Relaxed structures: HfZrW2Mo2

In HfZrW2Mo2, every Mo atom was replaced by Cr, Nb or Re. Each began in the structure of HfZrW2Mo2, and the atoms and the lattice relaxed within its symmetry.

HfZrW2Nb2 (Imm2), held on the lattice of HfZrW2Mo2, relaxed in PBEsol (VASP):
{"group": "Imm2", "cell": {"a": 5.305, "b": 5.359, "c": 7.538}, "sites": [["Hf", "2b", 0, 0.5, 0.2489], ["Nb", "4c", 0.25, 0.5, 0.625], ["W", "4d", 0, 0.2498, 0.8751], ["Zr", "2a", 0, 0, 0.501]]}
